Tetragonal Hg2Mg5S7 from first principles

This crystal was built from Hg2Zn5Te7 (I-4m2; itself made from ZnTe by substitution) by replacing Te by S, then replacing Zn by Mg.

PBEsol: plane-wave DFT (our DFT code), gave the structure
HSE06: hybrid DFT (our DFT code), relaxed for itself
DD-r2SCANH+SOC: dielectric-dependent hybrid DFT (our DFT code), at the PBEsol geometry
SevenNet-0: machine-learned potential, relaxed for itself

Computing times, on virtual CPUs of a shared AMD EPYC server
Method | k-points | One run
PBEsol (our DFT code) | 7×7×7 | 1.8 min on 1 CPU
r2SCAN (our DFT code) | 7×7×7 | 74 s on 1 CPU
HLE17 (VASP) | 7×7×7 | not given
DD-r2SCANH+SOC (our DFT code) | 4×4×4 | 3.1 min on 16 CPUs
HSE06 (our DFT code) | 4×4×4 | 71 s on 4 CPUs
SevenNet-0 | n/a | under 1 s on 1 CPU
One run is the wall time to compute the 14-atom cell from scratch, at fixed geometry with those k-points, plus any analysis of its bands, orbitals and charges, which differs between methods. One run of DD-r2SCANH+SOC (our DFT code) leaves out the run for its permittivity. Semilocal runs correct the energies, forces and stresses of HSE06 (our DFT code) for a coarse k-mesh, and a single run's time leaves them out.

The formation energy's elemental references include the S8 molecule. DD-r2SCANH is a dielectric-dependent global hybrid on r2SCAN, whose share of exact exchange is 1/ε∞. By the cell's electronic permittivity in r2SCAN, 1/ε∞ is 20.7%. The HSE06 k-mesh is coarse, which can put its gap about 0.05 eV off.

Property | Method and value
Band gap (eV) | PBEsol gives 1.10, HSE06 gives 2.05, DD-r2SCANH+SOC gives 2.69
Formation energy (eV/atom) | PBEsol gives −1.068, HSE06 gives −1.191, SevenNet-0 gives −1.038
Volume per atom (Å³) | PBEsol gives 23.33, HSE06 gives 23.59, SevenNet-0 gives 24.19
Bulk modulus (GPa) | PBEsol gives 58, HSE06 gives 59, SevenNet-0 gives 52
Harmonic-mean electron mass (m_e) | PBEsol gives 0.245, HSE06 gives 0.311
Harmonic-mean hole mass (m_e) | PBEsol gives 0.65, HSE06 gives 0.75
Shear modulus (GPa) | PBEsol gives 17, HSE06 gives 20, SevenNet-0 gives 19

In PBEsol the gap is direct; the valence edge is mainly S p; the conduction edge is mainly Hg s, S s and S p.

At 0 K, PBEsol finds a vibration that is very soft or unstable, though HSE06 finds no imaginary vibration at the zone centre.

The crystal is tetragonal, I-4m2 (No. 119), with a = 4.057 Å, c = 39.699 Å. Its sites are Mg 4e (0, 0, 0.1391), 4e (0, 0, 0.4304), 2a (0, 0, 0); S 4f (0, 1/2, 0.1734), 4f (1/2, 0, 0.1044), 4f (0, 1/2, 0.0348), 2d (1/2, 0, 1/4); Hg 4e (0, 0, 0.2883). Mg has 4 S at 2.44 to 2.45 Å; Hg has 4 S at 2.53 Å.